Relaxed structures: Ag2CuSn

In Ag2CuSn, every Ag atom was replaced by Ni, Pd or Au. Each began in the structure of Ag2CuSn, and the atoms and the lattice relaxed within its symmetry.

Ag2CuSn (Pmm2), relaxed in vdW-DF-cx (SIESTA):
{"group": "Pmm2", "cell": {"a": 4.641, "b": 5.955, "c": 5.0}, "sites": [["Ag", "1b", 0, 0.5, 0.3152], ["Ag", "1c", 0.5, 0, 0.6843], ["Ag", "2h", 0.5, 0.2488, 0.1618], ["Cu", "2g", 0, 0.25, 0.8332], ["Sn", "1a", 0, 0, 0.3315], ["Sn", "1d", 0.5, 0.5, 0.6788]]}

Ni2CuSn (Pmm2), relaxed in vdW-DF-cx (SIESTA):
{"group": "Pmm2", "cell": {"a": 4.262, "b": 5.287, "c": 4.66}, "sites": [["Cu", "2g", 0, 0.2495, 0.8481], ["Ni", "1b", 0, 0.5, 0.3144], ["Ni", "1c", 0.5, 0, 0.6855], ["Ni", "2h", 0.5, 0.2503, 0.1558], ["Sn", "1a", 0, 0, 0.3407], ["Sn", "1d", 0.5, 0.5, 0.6518]]}

Pd2CuSn (Pmm2), relaxed in vdW-DF-cx (SIESTA):
{"group": "Pmm2", "cell": {"a": 4.506, "b": 5.634, "c": 4.868}, "sites": [["Cu", "2g", 0, 0.2481, 0.84], ["Pd", "1b", 0, 0.5, 0.3434], ["Pd", "1c", 0.5, 0, 0.6681], ["Pd", "2h", 0.5, 0.2506, 0.1565], ["Sn", "1a", 0, 0, 0.3265], ["Sn", "1d", 0.5, 0.5, 0.6691]]}

Au2CuSn (Pmm2), unstable to distortion according to a learned potential, relaxed in vdW-DF-cx (SIESTA):
{"group": "Pmm2", "cell": {"a": 4.604, "b": 6.049, "c": 5.06}, "sites": [["Au", "1b", 0, 0.5, 0.3285], ["Au", "1c", 0.5, 0, 0.6794], ["Au", "2h", 0.5, 0.2499, 0.1517], ["Cu", "2g", 0, 0.247, 0.8397], ["Sn", "1a", 0, 0, 0.3387], ["Sn", "1d", 0.5, 0.5, 0.6706]]}

Ni2CuSn (Pmm2), held on the lattice of Ag2CuSn, relaxed in PBEsol (VASP):
{"group": "Pmm2", "cell": {"a": 4.594, "b": 5.9, "c": 4.964}, "sites": [["Cu", "2g", 0, 0.2278, 0.8645], ["Ni", "1b", 0, 0.5, 0.2789], ["Ni", "1c", 0.5, 0, 0.7093], ["Ni", "2h", 0.5, 0.2739, 0.1437], ["Sn", "1a", 0, 0, 0.3503], ["Sn", "1d", 0.5, 0.5, 0.6452]]}

Ni2CuSn (Pmm2), held on the lattice of Ag2CuSn, relaxed in vdW-DF-cx (SIESTA):
{"group": "Pmm2", "cell": {"a": 4.639, "b": 5.956, "c": 5.002}, "sites": [["Cu", "2g", 0, 0.2369, 0.8584], ["Ni", "1b", 0, 0.5, 0.2811], ["Ni", "1c", 0.5, 0, 0.7168], ["Ni", "2h", 0.5, 0.2694, 0.1461], ["Sn", "1a", 0, 0, 0.3458], ["Sn", "1d", 0.5, 0.5, 0.6474]]}
